Relaxed structures: RuNiAg2Al6

In RuNiAg2Al6, every Ru atom was replaced by Co, Mo, Ir or Pt. Each began in the structure of RuNiAg2Al6, and the atoms and the lattice relaxed within its symmetry.

RuNiAg2Al6 (Amm2), unstable to distortion according to a learned potential, relaxed in PBEsol:
{"group": "Amm2", "cell": {"a": 4.508, "b": 4.491, "c": 14.314}, "sites": [["Ag", "2a", 0, 0, 0.4018], ["Ag", "2b", 0.5, 0, 0.0981], ["Al", "2a", 0, 0, 0.1926], ["Al", "2a", 0, 0, 0.8009], ["Al", "2a", 0, 0, 0.9985], ["Al", "2b", 0.5, 0, 0.3109], ["Al", "2b", 0.5, 0, 0.5026], ["Al", "2b", 0.5, 0, 0.6996], ["Ni", "2b", 0.5, 0, 0.8859], ["Ru", "2a", 0, 0, 0.6092]]}

CoNiAg2Al6 (Amm2), unstable to distortion according to a learned potential, relaxed in PBEsol:
{"group": "Amm2", "cell": {"a": 4.493, "b": 4.491, "c": 14.049}, "sites": [["Ag", "2a", 0, 0, 0.403], ["Ag", "2b", 0.5, 0, 0.0978], ["Al", "2a", 0, 0, 0.1905], ["Al", "2a", 0, 0, 0.799], ["Al", "2a", 0, 0, 0.9989], ["Al", "2b", 0.5, 0, 0.3096], ["Al", "2b", 0.5, 0, 0.5035], ["Al", "2b", 0.5, 0, 0.6976], ["Co", "2a", 0, 0, 0.6128], ["Ni", "2b", 0.5, 0, 0.8873]]}

MoNiAg2Al6 (Amm2), unstable to distortion according to a learned potential, relaxed in PBEsol:
{"group": "Amm2", "cell": {"a": 4.489, "b": 4.458, "c": 14.824}, "sites": [["Ag", "2a", 0, 0, 0.4019], ["Ag", "2b", 0.5, 0, 0.1006], ["Al", "2a", 0, 0, 0.1957], ["Al", "2a", 0, 0, 0.8014], ["Al", "2a", 0, 0, 0.9982], ["Al", "2b", 0.5, 0, 0.3128], ["Al", "2b", 0.5, 0, 0.5007], ["Al", "2b", 0.5, 0, 0.7024], ["Mo", "2a", 0, 0, 0.6054], ["Ni", "2b", 0.5, 0, 0.8808]]}

IrNiAg2Al6 (Amm2), unstable to distortion according to a learned potential, relaxed in PBEsol:
{"group": "Amm2", "cell": {"a": 4.56, "b": 4.586, "c": 13.979}, "sites": [["Ag", "2a", 0, 0, 0.6008], ["Ag", "2b", 0.5, 0, 0.9025], ["Al", "2a", 0, 0, 0.0023], ["Al", "2a", 0, 0, 0.1979], ["Al", "2a", 0, 0, 0.8067], ["Al", "2b", 0.5, 0, 0.2994], ["Al", "2b", 0.5, 0, 0.4975], ["Al", "2b", 0.5, 0, 0.6904], ["Ir", "2a", 0, 0, 0.3891], ["Ni", "2b", 0.5, 0, 0.1134]]}

PtNiAg2Al6 (Amm2), unstable to distortion according to a learned potential, relaxed in PBEsol:
{"group": "Amm2", "cell": {"a": 4.576, "b": 4.732, "c": 13.78}, "sites": [["Ag", "2a", 0, 0, 0.6023], ["Ag", "2b", 0.5, 0, 0.9028], ["Al", "2a", 0, 0, 0.0043], ["Al", "2a", 0, 0, 0.1953], ["Al", "2a", 0, 0, 0.8061], ["Al", "2b", 0.5, 0, 0.2973], ["Al", "2b", 0.5, 0, 0.4979], ["Al", "2b", 0.5, 0, 0.692], ["Ni", "2b", 0.5, 0, 0.1138], ["Pt", "2a", 0, 0, 0.3882]]}
